KSiH3 (P21/m)

This crystal was modelled from RbSiH3 (P21/m) by replacing Rb by K.

Method
The geometry is from r2SCAN (VASP, 520 eV cutoff) under symmetry constraints. Single-point runs followed with the hybrid HSE06 (VASP). Values from PBEsol (VASP) follow a separate relaxation.

Computing times, on virtual CPUs of a shared Intel Xeon server
Method | k-points | One run
r2SCAN (VASP) | 6×5×4 | 3.2 min on 1 CPU
PBEsol (VASP) | 6×5×4 | 80 s on 1 CPU
SCAN+rVV10 (VASP) | 6×5×4 | 2.9 min on 1 CPU
SCAN0 (VASP) | 3×3×2 | 2.3 min on 1 CPU
HSE06 (VASP) | 3×3×2 | 2.1 min on 1 CPU
One run is the wall time to compute the 10-atom cell from scratch, at fixed geometry with those k-points, plus any analysis of its bands, orbitals and charges, which differs between methods.

Properties
Band gap (eV): r2SCAN gives 2.24, HSE06 gives 2.79, PBEsol gives 1.91
Formation energy (eV/atom): r2SCAN gives −0.185, PBEsol gives −0.152
Volume per atom (Å³): r2SCAN gives 16.03, PBEsol gives 15.19
Mean static permittivity: PBEsol gives 7.6

In r2SCAN the gap is indirect; the valence edge is mainly Si p and Si s; the conduction edge is mainly Si p and K d. SCAN0 typically makes a semiconductor's gap 0.7 eV too wide. The hybrid SCAN0 in the program VASP disagrees on the band gap, giving 3.58 eV. LDA in the program GPAW disagrees on the volume per atom, giving 13.94 Å³.

Stability
At 0 K, r2SCAN finds no imaginary vibration at the zone centre.

Structure
The crystal is monoclinic (P21/m). Its primitive cell in JSON:
{"lattice_angstrom": [[4.7547, 0.0, -0.0687], [0.0, 5.2628, 0.0], [-2.2161, 0.0, 6.4384]], "species": ["H", "H", "H", "H", "H", "H", "Si", "Si", "K", "K"], "fractional": [[0.1169, 0.25, 0.8373], [0.8831, 0.75, 0.1627], [0.3511, 0.0366, 0.6535], [0.6489, 0.9634, 0.3465], [0.6489, 0.5366, 0.3465], [0.3511, 0.4634, 0.6535], [0.4287, 0.25, 0.8187], [0.5713, 0.75, 0.1813], [0.1137, 0.25, 0.2504], [0.8863, 0.75, 0.7496]]}